Relaxed structures: Mg2In3MnS8

One point defect at a time was put into Mg2In3MnS8: Mg vacancy; S interstitial. The perfect cell has 28 atoms. Its lattice was held, and the atoms relaxed.

A neutral Mg vacancy in Mg2In3MnS8 (R-3m), 28-atom cell, spin-polarized, relaxed in r2SCAN:
27
Lattice="-3.793 6.5697 0 7.586 0 0 0 -4.3798 -12.2246" pbc="T T T"
Mg 0 0 -11.508
S 0 -2.407 -10.819
S -2.085 1.204 -10.819
S 2.085 1.204 -10.819
S 3.793 -2.19 -10.48
In 3.793 0.041 -9.092
In -1.932 3.265 -9.092
In 1.932 3.265 -9.092
S 3.793 2.19 -7.747
S 2.06 -1.189 -7.554
S 5.526 -1.189 -7.554
S 0 2.378 -7.554
Mg 0 0 -6.839
Mn 0 4.38 -5.992
S 3.793 -0.226 -4.72
S -1.701 3.398 -4.72
S 1.701 3.398 -4.72
S 0 0 -4.42
In 1.935 -1.117 -3.135
In 5.651 -1.117 -3.135
In 0 2.234 -3.135
S 0 4.38 -1.677
S 1.71 0.987 -1.463
S 5.876 0.987 -1.463
S 3.793 4.596 -1.463
Mg 3.793 2.19 -0.681
Mn 0 0 -0.025

A neutral Mg vacancy in Mg2In3MnS8 (R-3m), 28-atom cell, spin-polarized, relaxed in PBEsol:
27
Lattice="-3.7695 6.529 0 7.539 0 0 0 -4.3527 -12.1201" pbc="T T T"
Mg 0 0 -11.392
S 0 -2.421 -10.748
S -2.097 1.211 -10.748
S 2.097 1.211 -10.748
S 3.77 -2.176 -10.387
In 3.77 0.042 -9.009
In -1.921 3.243 -9.009
In 1.921 3.243 -9.009
S 3.77 2.176 -7.649
S 2.07 -1.195 -7.461
S 5.469 -1.195 -7.461
S 0 2.39 -7.461
Mg 0 0 -6.803
Mn 0 4.353 -5.924
S 3.77 -0.232 -4.713
S -1.684 3.381 -4.713
S 1.684 3.381 -4.713
S 0 0 -4.39
In 1.923 -1.11 -3.118
In 5.616 -1.11 -3.118
In 0 2.22 -3.118
S 0 4.353 -1.669
S 1.673 0.966 -1.428
S 5.866 0.966 -1.428
S 3.77 4.597 -1.428
Mg 3.77 2.176 -0.691
Mn 0 0 -0.022

A neutral S interstitial in Mg2In3MnS8 (R-3m), 28-atom cell, spin-polarized, relaxed in r2SCAN:
29
Lattice="-3.793 6.5697 0 7.586 0 0 0 -4.3798 -12.2246" pbc="T T T"
Mn 0.051 -4.343 -12.208
Mg 0.072 -0.019 -11.444
S 0.047 -2.401 -10.802
S -1.971 1.2 -10.807
S 2.052 1.172 -10.767
S 3.884 -2.212 -10.635
In 3.86 0 -9.336
In 1.952 -3.296 -9.233
In 1.947 3.235 -9.224
S 1.987 -1.064 -7.922
S 3.832 2.115 -7.868
S 5.604 -1.162 -7.681
S 0.055 2.415 -7.65
Mg 0.04 0.028 -6.89
Mn 3.871 -2.081 -6.308
S -2.094 3.98 -5.717
Mg 3.702 2.095 -5.424
S 3.839 -0.255 -4.676
S 1.776 3.414 -4.664
S 0.155 0.058 -4.432
S -2.092 3.05 -3.846
In 5.831 -1.048 -3.119
In 0.279 2.213 -2.986
In 2.062 -0.982 -2.896
S 0.194 4.437 -1.643
S 6.025 1.027 -1.476
S 2.008 1.125 -1.488
S 3.899 4.709 -1.402
Mg 4.029 2.299 -0.825

A neutral S interstitial in Mg2In3MnS8 (R-3m), 28-atom cell, spin-polarized, relaxed in PBEsol:
29
Lattice="-3.7695 6.529 0 7.539 0 0 0 -4.3527 -12.1201" pbc="T T T"
Mn 0.057 -4.306 -12.113
Mg 0.119 -0.024 -11.317
S 0.064 -2.405 -10.721
S -1.92 1.197 -10.734
S 2.12 1.191 -10.707
S 3.893 -2.208 -10.551
In 3.904 -0.006 -9.261
In 1.974 -3.279 -9.167
In 1.967 3.22 -9.117
S 1.988 -1.043 -7.868
S 3.853 2.095 -7.789
S 5.553 -1.173 -7.573
S 0.073 2.436 -7.544
Mg 0.038 0.034 -6.839
Mn 3.824 -2.073 -6.229
S -2.102 4.026 -5.731
Mg 3.644 2.063 -5.361
S 3.795 -0.292 -4.646
S 1.725 3.406 -4.647
S 0.157 0.049 -4.394
S -2.117 3.037 -3.847
In 5.781 -1.039 -3.087
In 0.236 2.199 -2.974
In 2.028 -0.997 -2.86
S 0.182 4.398 -1.62
S 5.965 1.017 -1.467
S 1.921 1.093 -1.421
S 3.844 4.689 -1.366
Mg 3.976 2.281 -0.85
